Relaxed structures: Au4In5Sn3

One point defect at a time was put into Au4In5Sn3: In vacancy (site 1 of 3); Au vacancy. The perfect cell has 24 atoms. Its lattice was held, and the atoms relaxed.

Au4In5Sn3 (Fmm2), relaxed in r2SCAN (our DFT code):
{"group": "Fmm2", "cell": {"a": 9.414, "b": 9.414, "c": 13.14}, "sites": [["Au", "8c", 0, 0.2493, 0.3756], ["Au", "8d", 0.2493, 0, 0.6244], ["In", "4a", 0, 0, 0], ["In", "4a", 0, 0, 0.2476], ["In", "4a", 0, 0, 0.7526], ["In", "8b", 0.25, 0.25, 0.4999], ["Sn", "4a", 0, 0, 0.4999], ["Sn", "8b", 0.25, 0.25, 0.2501]]}

Au4In5Sn3 (Fmm2), relaxed in PBEsol (our DFT code):
{"group": "Fmm2", "cell": {"a": 9.358, "b": 9.358, "c": 13.082}, "sites": [["Au", "8c", 0, 0.2492, 0.3755], ["Au", "8d", 0.2492, 0, 0.6246], ["In", "4a", 0, 0, 0], ["In", "4a", 0, 0, 0.2475], ["In", "4a", 0, 0, 0.7525], ["In", "8b", 0.25, 0.25, 0.4999], ["Sn", "4a", 0, 0, 0.5], ["Sn", "8b", 0.25, 0.25, 0.2501]]}

Au4In5Sn3 (Fmm2), relaxed in SOGGA (VASP):
{"group": "Fmm2", "cell": {"a": 9.312, "b": 9.312, "c": 12.989}, "sites": [["Au", "8c", 0, 0.249, 0.3755], ["Au", "8d", 0.249, 0, 0.6246], ["In", "4a", 0, 0, 0], ["In", "4a", 0, 0, 0.2474], ["In", "4a", 0, 0, 0.7526], ["In", "8b", 0.25, 0.25, 0.4999], ["Sn", "4a", 0, 0, 0.4999], ["Sn", "8b", 0.25, 0.25, 0.2501]]}

A neutral In vacancy (site 1 of 3) in Au4In5Sn3 (Fmm2), 24-atom cell, relaxed in r2SCAN (our DFT code):
23
Lattice="3.3283 3.3283 -6.5698 3.3283 3.3283 6.5698 6.6566 -6.6566 0" pbc="T T T"
Au 8.282 -1.666 -4.998
Au 4.91 1.58 -4.862
In 9.962 -3.317 -3.32
In 6.662 0 -3.243
Sn 3.328 0 -3.034
Au 8.29 -4.959 -1.626
Au 5.023 -1.698 -1.626
Au 8.33 1.688 -1.645
Au 4.984 4.968 -1.645
In 9.985 0 -0.055
In 6.657 -3.328 -0.001
Sn 3.307 -3.198 0.004
In 0.123 -0.02 0.01
In 6.534 0.02 0.01
Sn 3.349 3.198 0.004
In 6.657 3.328 -0.026
Au 8.359 -1.662 1.571
Au 5.075 1.749 1.708
Sn 3.328 0 3.143
Sn 6.657 -3.328 3.25
Sn 9.985 0 3.23
In 9.979 -3.328 3.327
In 6.68 -0.011 3.25

A neutral In vacancy (site 1 of 3) in Au4In5Sn3 (Fmm2), 24-atom cell, relaxed in PBEsol (our DFT code):
23
Lattice="3.3086 3.3086 -6.5408 3.3086 3.3086 6.5408 6.6172 -6.6172 0" pbc="T T T"
Au 8.237 -1.653 -4.972
Au 4.891 1.576 -4.839
In 9.904 -3.295 -3.305
In 6.628 -0.001 -3.23
Sn 3.309 0 -3.036
Au 8.244 -4.93 -1.626
Au 4.991 -1.687 -1.626
Au 8.279 1.681 -1.635
Au 4.955 4.936 -1.635
In 9.926 0 -0.051
In 6.617 -3.309 -0.004
Sn 3.289 -3.179 0.005
In 0.122 -0.021 0.009
In 6.495 0.021 0.009
Sn 3.328 3.179 0.005
In 6.617 3.309 -0.016
Au 8.306 -1.656 1.569
Au 5.035 1.732 1.702
Sn 3.309 0 3.13
Sn 6.617 -3.309 3.241
In 6.639 -0.013 3.236
Sn 9.926 0 3.215
In 9.916 -3.308 3.311

A neutral In vacancy (site 1 of 3) in Au4In5Sn3 (Fmm2), 24-atom cell, relaxed in SOGGA (VASP):
23
Lattice="3.2922 3.2922 -6.4944 3.2922 3.2922 6.4944 6.5845 -6.5845 0" pbc="T T T"
Au 8.192 -1.641 -4.932
Au 4.868 1.574 -4.811
In 9.853 -3.281 -3.281
In 6.59 0.002 -3.205
Sn 3.292 0 -3.021
Au 8.204 -4.908 -1.612
Au 4.965 -1.676 -1.612
Au 8.243 1.673 -1.624
Au 4.926 4.911 -1.624
In 6.584 -3.292 -0.002
Sn 3.273 -3.163 0.004
In 0.107 -0.017 0.008
In 6.478 0.017 0.008
In 9.877 0 -0.048
Sn 3.311 3.163 0.004
In 6.584 3.292 -0.018
Au 8.269 -1.651 1.562
Au 5.009 1.718 1.683
Sn 3.292 0 3.11
Sn 6.584 -3.292 3.217
In 6.608 -0.011 3.213
Sn 9.877 0 3.198
In 9.871 -3.294 3.29

A neutral Au vacancy in Au4In5Sn3 (Fmm2), 24-atom cell, relaxed in r2SCAN (our DFT code):
23
Lattice="3.3283 3.3283 -6.5698 3.3283 3.3283 6.5698 6.6566 -6.6566 0" pbc="T T T"
Au 8.315 -1.683 -4.952
Au 4.974 1.659 -4.952
In 6.662 0.006 -3.276
Sn 10.068 -0.091 -3.23
In 3.433 3.433 -3.221
Sn 6.565 3.412 -3.23
Au 4.986 -1.671 -1.633
Au 1.677 1.677 -1.639
Au 8.309 1.652 -1.646
In 10.077 -0.099 -0.099
Sn 3.405 3.405 -0.06
In 6.558 3.421 -0.099
In 6.608 6.608 -0.053
In 6.67 -3.319 0.026
In 3.338 0.013 0.026
In 6.665 0.008 0.012
Sn 9.966 3.31 -0.003
Au 8.341 -1.663 1.648
Au 4.993 1.684 1.648
In 6.638 -0.018 3.252
Sn 9.995 -0.008 3.278
Sn 6.648 3.339 3.278
In 3.22 3.22 3.423

A neutral Au vacancy in Au4In5Sn3 (Fmm2), 24-atom cell, relaxed in PBEsol (our DFT code):
23
Lattice="3.3086 3.3086 -6.5408 3.3086 3.3086 6.5408 6.6172 -6.6172 0" pbc="T T T"
Au 8.267 -1.669 -4.925
Au 4.949 1.65 -4.925
In 6.625 0.008 -3.259
Sn 10.009 -0.092 -3.212
In 3.405 3.405 -3.213
Sn 6.525 3.392 -3.212
Au 4.954 -1.663 -1.629
Au 8.263 1.646 -1.64
Au 1.666 1.666 -1.635
In 10.017 -0.093 -0.094
Sn 3.384 3.384 -0.063
In 6.524 3.4 -0.094
In 6.57 6.57 -0.05
In 6.63 -3.301 0.025
In 3.316 0.013 0.025
In 6.625 0.008 0.012
Sn 9.907 3.29 -0.001
Au 8.294 -1.66 1.64
Au 4.957 1.677 1.64
In 6.598 -0.019 3.233
Sn 9.934 -0.009 3.261
Sn 6.608 3.317 3.261
In 3.205 3.205 3.404

A neutral Au vacancy in Au4In5Sn3 (Fmm2), 24-atom cell, relaxed in SOGGA (VASP):
23
Lattice="3.2922 3.2922 -6.4944 3.2922 3.2922 6.4944 6.5845 -6.5845 0" pbc="T T T"
Au 8.229 -1.659 -4.881
Au 4.926 1.644 -4.881
Sn 9.961 -0.088 -3.188
In 6.595 0.01 -3.23
In 3.387 3.387 -3.189
Sn 6.497 3.377 -3.188
Au 4.927 -1.657 -1.621
Au 8.229 1.645 -1.624
Au 1.652 1.652 -1.626
In 9.97 -0.09 -0.09
Sn 3.368 3.368 -0.072
In 6.495 3.385 -0.09
In 6.597 -3.289 0.022
In 3.296 0.012 0.022
In 6.592 0.008 0.009
Sn 9.862 3.277 0.004
In 6.532 6.532 -0.049
Au 8.257 -1.656 1.623
Au 4.929 1.672 1.623
In 6.565 -0.019 3.206
Sn 9.884 -0.011 3.238
Sn 6.574 3.299 3.238
In 3.187 3.187 3.376
